Relaxed structures: Cd3SnTe4

Shear strain was applied to Cd3SnTe4 between [110] and [001]. The strain is the decrease of the right angle between them, in hundredths of a radian. Only the atoms relaxed in the strained cells.

Cd3SnTe4 (Pm-3m), relaxed in PBEsol (Quantum ESPRESSO):
{"group": "Pm-3m", "cell": {"a": 6.044}, "sites": [["Cd", "3d", 0, 0, 0.5], ["Sn", "1b", 0.5, 0.5, 0.5], ["Te", "1a", 0, 0, 0], ["Te", "3c", 0, 0.5, 0.5]]}

Cd3SnTe4 (Pm-3m), relaxed in LDA (VASP):
{"group": "Pm-3m", "cell": {"a": 6.009}, "sites": [["Cd", "3d", 0, 0, 0.5], ["Sn", "1b", 0.5, 0.5, 0.5], ["Te", "1a", 0, 0, 0], ["Te", "3c", 0, 0.5, 0.5]]}

Cd3SnTe4 (Pm-3m), relaxed in rSCAN (VASP):
{"group": "Pm-3m", "cell": {"a": 6.148}, "sites": [["Cd", "3d", 0, 0, 0.5], ["Sn", "1b", 0.5, 0.5, 0.5], ["Te", "1a", 0, 0, 0], ["Te", "3c", 0, 0.5, 0.5]]}

Cd3SnTe4 (Pm-3m), relaxed in r2SCAN-L (VASP):
{"group": "Pm-3m", "cell": {"a": 6.152}, "sites": [["Cd", "3d", 0, 0, 0.5], ["Sn", "1b", 0.5, 0.5, 0.5], ["Te", "1a", 0, 0, 0], ["Te", "3c", 0, 0.5, 0.5]]}

Cd3SnTe4 (Pm-3m), +0.75% shear strain between [110] and [001], relaxed in r2SCAN (VASP):
{"group": "C2/m", "cell": {"a": 8.685, "b": 8.685, "c": 6.141, "beta": 90.43}, "sites": [["Cd", "2a", 0, 0, 0], ["Cd", "4f", 0.25, 0.25, 0.5], ["Sn", "2b", 0, 0.5, 0], ["Te", "2c", 0, 0, 0.5], ["Te", "2d", 0, 0.5, 0.5], ["Te", "4e", 0.25, 0.25, 0]]}

Cd3SnTe4 (Pm-3m), +0.75% shear strain between [110] and [001], relaxed in PBEsol (Quantum ESPRESSO):
{"group": "C2/m", "cell": {"a": 8.547, "b": 8.547, "c": 6.044, "beta": 90.43}, "sites": [["Cd", "2a", 0, 0, 0], ["Cd", "4f", 0.25, 0.25, 0.5], ["Sn", "2b", 0, 0.5, 0], ["Te", "2c", 0, 0, 0.5], ["Te", "2d", 0, 0.5, 0.5], ["Te", "4e", 0.25, 0.25, 0]]}

Cd3SnTe4 (Pm-3m), +0.75% shear strain between [110] and [001], relaxed in LDA (VASP):
{"group": "C2/m", "cell": {"a": 8.498, "b": 8.498, "c": 6.009, "beta": 90.43}, "sites": [["Cd", "2a", 0, 0, 0], ["Cd", "4f", 0.25, 0.25, 0.5], ["Sn", "2b", 0, 0.5, 0], ["Te", "2c", 0, 0, 0.5], ["Te", "2d", 0, 0.5, 0.5], ["Te", "4e", 0.25, 0.25, 0]]}

Cd3SnTe4 (Pm-3m), +0.75% shear strain between [110] and [001], relaxed in rSCAN (VASP):
{"group": "C2/m", "cell": {"a": 8.695, "b": 8.694, "c": 6.148, "beta": 90.43}, "sites": [["Cd", "2a", 0, 0, 0], ["Cd", "4f", 0.25, 0.25, 0.5], ["Sn", "2b", 0, 0.5, 0], ["Te", "2c", 0, 0, 0.5], ["Te", "2d", 0, 0.5, 0.5], ["Te", "4e", 0.25, 0.25, 0]]}

Cd3SnTe4 (Pm-3m), +0.75% shear strain between [110] and [001], relaxed in r2SCAN-L (VASP):
{"group": "C2/m", "cell": {"a": 8.701, "b": 8.701, "c": 6.152, "beta": 90.43}, "sites": [["Cd", "2a", 0, 0, 0], ["Cd", "4f", 0.25, 0.25, 0.5], ["Sn", "2b", 0, 0.5, 0], ["Te", "2c", 0, 0, 0.5], ["Te", "2d", 0, 0.5, 0.5], ["Te", "4e", 0.25, 0.25, 0]]}

Cd3SnTe4 (Pm-3m), +1.5% shear strain between [110] and [001], relaxed in r2SCAN (VASP):
{"group": "C2/m", "cell": {"a": 8.686, "b": 8.685, "c": 6.142, "beta": 90.86}, "sites": [["Cd", "2a", 0, 0, 0], ["Cd", "4f", 0.25, 0.25, 0.5], ["Sn", "2b", 0, 0.5, 0], ["Te", "2c", 0, 0, 0.5], ["Te", "2d", 0, 0.5, 0.5], ["Te", "4e", 0.25, 0.25, 0]]}

Cd3SnTe4 (Pm-3m), +1.5% shear strain between [110] and [001], relaxed in PBEsol (Quantum ESPRESSO):
{"group": "C2/m", "cell": {"a": 8.547, "b": 8.547, "c": 6.044, "beta": 90.86}, "sites": [["Cd", "2a", 0, 0, 0], ["Cd", "4f", 0.25, 0.25, 0.5], ["Sn", "2b", 0, 0.5, 0], ["Te", "2c", 0, 0, 0.5], ["Te", "2d", 0, 0.5, 0.5], ["Te", "4e", 0.25, 0.25, 0]]}

Cd3SnTe4 (Pm-3m), +1.5% shear strain between [110] and [001], relaxed in LDA (VASP):
{"group": "C2/m", "cell": {"a": 8.498, "b": 8.498, "c": 6.009, "beta": 90.86}, "sites": [["Cd", "2a", 0, 0, 0], ["Cd", "4f", 0.25, 0.25, 0.5], ["Sn", "2b", 0, 0.5, 0], ["Te", "2c", 0, 0, 0.5], ["Te", "2d", 0, 0.5, 0.5], ["Te", "4e", 0.25, 0.25, 0]]}

Cd3SnTe4 (Pm-3m), +1.5% shear strain between [110] and [001], relaxed in rSCAN (VASP):
{"group": "C2/m", "cell": {"a": 8.695, "b": 8.694, "c": 6.148, "beta": 90.86}, "sites": [["Cd", "2a", 0, 0, 0], ["Cd", "4f", 0.25, 0.25, 0.5], ["Sn", "2b", 0, 0.5, 0], ["Te", "2c", 0, 0, 0.5], ["Te", "2d", 0, 0.5, 0.5], ["Te", "4e", 0.25, 0.25, 0]]}

Cd3SnTe4 (Pm-3m), +1.5% shear strain between [110] and [001], relaxed in r2SCAN-L (VASP):
{"group": "C2/m", "cell": {"a": 8.701, "b": 8.701, "c": 6.152, "beta": 90.86}, "sites": [["Cd", "2a", 0, 0, 0], ["Cd", "4f", 0.25, 0.25, 0.5], ["Sn", "2b", 0, 0.5, 0], ["Te", "2c", 0, 0, 0.5], ["Te", "2d", 0, 0.5, 0.5], ["Te", "4e", 0.25, 0.25, 0]]}

Cd3SnTe4 (Pm-3m), +2.25% shear strain between [110] and [001], relaxed in r2SCAN (VASP):
{"group": "C2/m", "cell": {"a": 8.686, "b": 8.685, "c": 6.142, "beta": 91.29}, "sites": [["Cd", "2a", 0, 0, 0], ["Cd", "4f", 0.25, 0.25, 0.5], ["Sn", "2b", 0, 0.5, 0], ["Te", "2c", 0, 0, 0.5], ["Te", "2d", 0, 0.5, 0.5], ["Te", "4e", 0.25, 0.25, 0]]}

Cd3SnTe4 (Pm-3m), +2.25% shear strain between [110] and [001], relaxed in PBEsol (Quantum ESPRESSO):
{"group": "C2/m", "cell": {"a": 8.548, "b": 8.547, "c": 6.044, "beta": 91.29}, "sites": [["Cd", "2a", 0, 0, 0], ["Cd", "4f", 0.25, 0.25, 0.5], ["Sn", "2b", 0, 0.5, 0], ["Te", "2c", 0, 0, 0.5], ["Te", "2d", 0, 0.5, 0.5], ["Te", "4e", 0.25, 0.25, 0]]}

Cd3SnTe4 (Pm-3m), +2.25% shear strain between [110] and [001], relaxed in LDA (VASP):
{"group": "C2/m", "cell": {"a": 8.498, "b": 8.498, "c": 6.009, "beta": 91.29}, "sites": [["Cd", "2a", 0, 0, 0], ["Cd", "4f", 0.25, 0.25, 0.5], ["Sn", "2b", 0, 0.5, 0], ["Te", "2c", 0, 0, 0.5], ["Te", "2d", 0, 0.5, 0.5], ["Te", "4e", 0.25, 0.25, 0]]}

Cd3SnTe4 (Pm-3m), +2.25% shear strain between [110] and [001], relaxed in rSCAN (VASP):
{"group": "C2/m", "cell": {"a": 8.695, "b": 8.694, "c": 6.148, "beta": 91.29}, "sites": [["Cd", "2a", 0, 0, 0], ["Cd", "4f", 0.25, 0.25, 0.5], ["Sn", "2b", 0, 0.5, 0], ["Te", "2c", 0, 0, 0.5], ["Te", "2d", 0, 0.5, 0.5], ["Te", "4e", 0.25, 0.25, 0]]}

Cd3SnTe4 (Pm-3m), +2.25% shear strain between [110] and [001], relaxed in r2SCAN-L (VASP):
{"group": "C2/m", "cell": {"a": 8.701, "b": 8.701, "c": 6.153, "beta": 91.29}, "sites": [["Cd", "2a", 0, 0, 0], ["Cd", "4f", 0.25, 0.25, 0.5], ["Sn", "2b", 0, 0.5, 0], ["Te", "2c", 0, 0, 0.5], ["Te", "2d", 0, 0.5, 0.5], ["Te", "4e", 0.25, 0.25, 0]]}
